LaAl2P (P6222)

This crystal was modelled from LaPt2B (P6222) by replacing Pt by Al, then replacing B by P.

How was it computed?
VASP relaxed the cell in PBE, with PBE PAW potentials (Al, P, La), a 520 eV cutoff, Gaussian smearing of 0.1 eV. A copy was also relaxed with the machine-learned potential MACE-MPA-0.

Computing times, on virtual CPUs of a shared server
Method | k-points | One run
PBE (VASP) | 7×7×4 | 4.7 min on 1 CPU
revTPSS (VASP) | 7×7×4 | 12 min on 2 CPUs
MACE-MPA-0 | n/a | under 1 s on 1 CPU
One run is the wall time to compute the 12-atom cell from scratch, at fixed geometry with those k-points, plus any analysis of its bands, orbitals and charges, which differs between methods.

A machine-learned potential finds that this structure, once disturbed, distorts and gains at least 109 meV per atom. The density of states is a broadened average over interpolated bands, and can be 20% or more from the value at the Fermi level itself. The formation energy's elemental references include orthorhombic P.

Where are the atoms?
The crystal is hexagonal (P6222). Its primitive cell in extended XYZ format, in Å:
12
Lattice="3.0112 0 -5.2155 -6.0224 0 0 0 8.4313 0" pbc="T T T"
P -3.011 1.405 0
P -1.506 7.026 -2.608
P 1.506 4.216 -2.608
La -1.506 2.81 -2.608
La -3.011 5.621 0
La 1.506 0 -2.608
Al 0 5.621 -1.278
Al -4.916 2.81 -0.639
Al -1.904 0 -4.577
Al 1.904 2.81 -4.577
Al -1.107 0 -0.639
Al -3.011 5.621 -3.938

What does the calculation predict?
Formation energy (eV/atom): PBE gives −0.440, MACE-MPA-0 gives −0.444
Volume per atom (Å³): PBE gives 22.07, MACE-MPA-0 gives 21.76
Density of states within 0.4 eV of E_F (states/eV per atom): PBE gives 0.59

It has no band gap in PBE.

What is known of its stability?
At 0 K, MACE-MPA-0 finds it unstable, with imaginary vibration at the zone centre (down to 85i cm⁻¹).